Cu2ZnZrSe4 (Ama2)

This crystal was modelled from Cu2ZnSnSe4 (I-42m) by replacing Sn by Zr, then rearranging the Cu and Zr atoms into a pattern of space group Ama2.

Method
The geometry is from r2SCAN (VASP, 500 eV cutoff) under symmetry constraints. Single-point runs followed with the hybrid HSE06 (VASP). Values from PBEsol (VASP) follow a separate relaxation.

Computing times, on virtual CPUs of a shared Intel Xeon server
Method | k-points | One run
r2SCAN (VASP) | 5×5×4 | not given
r2SCAN (GPAW) | 5×5×4 | 17 min on 8 CPUs
PBEsol (VASP) | 5×5×4 | not given
HSE06 (VASP) | 3×3×2 | not given
One run is the wall time to compute the 16-atom cell from scratch, at fixed geometry with those k-points, plus any analysis of its bands, orbitals and charges, which differs between methods.

An atom moved by 1.1 Å as the cell relaxed, so its bonds may not be those that it was built with. The cell's proportions changed by 27% as it relaxed. A machine-learned potential finds that this structure, once disturbed, distorts and gains at least 13 meV per atom.

Structure
The crystal is orthorhombic (Ama2). Its primitive cell in extended XYZ format, in Å:
16
Lattice="-3.1544 3.1544 4.8143 3.1544 -3.1544 4.8143 5.632 5.632 0" pbc="T T T"
Cu -0.169 2.985 6.702
Cu 2.647 5.801 6.702
Cu 0.084 -0.084 4.79
Cu 5.886 -0.254 4.79
Zr 2.647 5.801 3.514
Zr -0.169 2.985 3.514
Zn 2.729 -2.729 4.768
Zn 3.242 2.39 4.768
Se -1.662 1.662 5.429
Se 4.498 1.134 6.414
Se 1.677 1.107 3.449
Se 3.923 4.493 8.263
Se 1.472 -1.472 6.414
Se 1.324 4.308 5.429
Se 1.139 1.709 8.263
Se 4.525 3.955 3.449

Stability
At 0 K, the machine-learned potential PET-OMat-S finds it unstable against strain.

Properties
Band gap (eV): r2SCAN gives 0.40, HSE06 gives 0.95, PBEsol gives 0.23
Formation energy (eV/atom): r2SCAN gives −0.780, PBEsol gives −0.625
Volume per atom (Å³): r2SCAN gives 21.38, PBEsol gives 20.77

In r2SCAN the gap is direct in this ordered cell; the valence edge is mainly Cu d and Se p; the conduction edge is mainly Zr d and Cu d.